Relaxed structures: Na2Mg2AsBi

In Na2Mg2AsBi, every Na atom was replaced by K or Rb. Each began in the structure of Na2Mg2AsBi, and the atoms and the lattice relaxed within its symmetry.

Na2Mg2AsBi (P4mm), relaxed in LDA (GPAW):
{"group": "P4mm", "cell": {"a": 4.472, "c": 7.35}, "sites": [["As", "1b", 0.5, 0.5, 0.8717], ["Bi", "1a", 0, 0, 0.4196], ["Mg", "2c", 0, 0.5, 0.6663], ["Na", "1a", 0, 0, 0.0037], ["Na", "1b", 0.5, 0.5, 0.2787]]}

Na2Mg2AsBi (P4mm), relaxed in r2SCAN (VASP):
{"group": "P4mm", "cell": {"a": 4.544, "c": 7.462}, "sites": [["As", "1b", 0.5, 0.5, 0.8685], ["Bi", "1a", 0, 0, 0.4225], ["Mg", "2c", 0, 0.5, 0.6662], ["Na", "1a", 0, 0, 0.0041], ["Na", "1b", 0.5, 0.5, 0.2789]]}

Na2Mg2AsBi (P4mm), relaxed in HSE06 (VASP):
{"group": "P4mm", "cell": {"a": 4.542, "c": 7.505}, "sites": [["As", "1b", 0.5, 0.5, 0.8684], ["Bi", "1a", 0, 0, 0.4226], ["Mg", "2c", 0, 0.5, 0.6661], ["Na", "1a", 0, 0, 0.0038], ["Na", "1b", 0.5, 0.5, 0.2796]]}

K2Mg2AsBi (P4mm), relaxed in PBEsol (VASP):
{"group": "P4mm", "cell": {"a": 4.692, "c": 8.081}, "sites": [["As", "1b", 0.5, 0.5, 0.8451], ["Bi", "1a", 0, 0, 0.4453], ["K", "1a", 0, 0, 0.9979], ["K", "1b", 0.5, 0.5, 0.2902], ["Mg", "2c", 0, 0.5, 0.6639]]}

K2Mg2AsBi (P4mm), relaxed in MN15 (VASP):
{"group": "P4mm", "cell": {"a": 4.753, "c": 8.121}, "sites": [["As", "1b", 0.5, 0.5, 0.8371], ["Bi", "1a", 0, 0, 0.4525], ["K", "1a", 0, 0, 0.0014], ["K", "1b", 0.5, 0.5, 0.2881], ["Mg", "2c", 0, 0.5, 0.6637]]}

Rb2Mg2AsBi (P4mm), relaxed in LDA (GPAW):
{"group": "P4mm", "cell": {"a": 4.688, "c": 8.185}, "sites": [["As", "1b", 0.5, 0.5, 0.8378], ["Bi", "1a", 0, 0, 0.454], ["Mg", "2c", 0, 0.5, 0.6638], ["Rb", "1a", 0, 0, 0.9995], ["Rb", "1b", 0.5, 0.5, 0.2875]]}

Rb2Mg2AsBi (P4mm), relaxed in r2SCAN (VASP):
{"group": "P4mm", "cell": {"a": 4.783, "c": 8.445}, "sites": [["As", "1b", 0.5, 0.5, 0.8313], ["Bi", "1a", 0, 0, 0.4599], ["Mg", "2c", 0, 0.5, 0.6634], ["Rb", "1a", 0, 0, 0.999], ["Rb", "1b", 0.5, 0.5, 0.2894]]}

Rb2Mg2AsBi (P4mm), relaxed in HSE06 (VASP):
{"group": "P4mm", "cell": {"a": 4.777, "c": 8.505}, "sites": [["As", "1b", 0.5, 0.5, 0.831], ["Bi", "1a", 0, 0, 0.4599], ["Mg", "2c", 0, 0.5, 0.6632], ["Rb", "1a", 0, 0, 0.9969], ["Rb", "1b", 0.5, 0.5, 0.2921]]}

Rb2Mg2AsBi (P4mm), relaxed in MN15 (VASP):
{"group": "P4mm", "cell": {"a": 4.795, "c": 8.467}, "sites": [["As", "1b", 0.5, 0.5, 0.8275], ["Bi", "1a", 0, 0, 0.4628], ["Mg", "2c", 0, 0.5, 0.663], ["Rb", "1a", 0, 0, 0.0016], ["Rb", "1b", 0.5, 0.5, 0.2885]]}
